Relaxed structures: SrGe2

In SrGe2, every Sr atom was replaced by Na, Ca, La or Eu. Each began in the structure of SrGe2, and the atoms and the lattice relaxed within its symmetry.

SrGe2 (P-3m1), relaxed in WC (SIESTA):
{"group": "P-3m1", "cell": {"a": 4.144, "c": 5.082}, "sites": [["Ge", "2d", "1/3", "2/3", 0.4004], ["Sr", "1a", 0, 0, 0]]}

NaGe2 (P-3m1), relaxed in WC (SIESTA):
{"group": "P-3m1", "cell": {"a": 4.047, "c": 5.025}, "sites": [["Ge", "2d", "1/3", "2/3", 0.41], ["Na", "1a", 0, 0, 0]]}

LaGe2 (P-3m1), unstable to distortion according to a learned potential, relaxed in PBEsol (VASP):
{"group": "P-3m1", "cell": {"a": 4.352, "c": 4.236}, "sites": [["Ge", "2d", "1/3", "2/3", 0.4537], ["La", "1a", 0, 0, 0]]}

EuGe2 (P-3m1), spin-polarized, relaxed in PBEsol (VASP):
{"group": "P-3m1", "cell": {"a": 4.14, "c": 4.514}, "sites": [["Eu", "1a", 0, 0, 0], ["Ge", "2d", "1/3", "2/3", 0.4021]]}
